Pt4AgCuIn2 (P4/mmm)

The starting structure is that of Pt2CuIn (P4/mmm), with half of the Cu replaced by Ag in one ordered arrangement.

Structure relaxed by LDA in the program VASP. Relaxed separately: the machine-learned potential MACE-MPA-0.

Computing times, on virtual CPUs of a shared server
Method | k-points | One run
LDA (VASP) | 10×10×5 | 2.1 min on 2 CPUs
r2SCAN (VASP) | 10×10×5 | 6.7 min on 4 CPUs
MACE-MPA-0 | n/a | under 1 s on 1 CPU
One run is the wall time to compute the 8-atom cell from scratch, at fixed geometry with those k-points, plus any analysis of its bands, orbitals and charges, which differs between methods.

The density of states is a broadened average over interpolated bands, and can be 20% or more from the value at the Fermi level itself.

Tetragonal, P4/mmm (No. 123), with a = 4.031 Å, c = 7.601 Å
Cu 1b (0, 0, 1/2)
Ag 1a (0, 0, 0)
In 1c (1/2, 1/2, 0), 1d (1/2, 1/2, 1/2)
Pt 4i (0, 1/2, 0.259)

Property | LDA | MACE-MPA-0
Formation energy (eV/atom) | −0.353 | −0.339
Volume per atom (Å³) | 15.44 | 16.48
Bulk modulus (GPa) | n/a | 156
Density of states at E_F (states/eV per atom) | 0.24 | n/a

It has no band gap in LDA.

At 0 K, MACE-MPA-0 finds no imaginary vibration in a supercell of 32 atoms.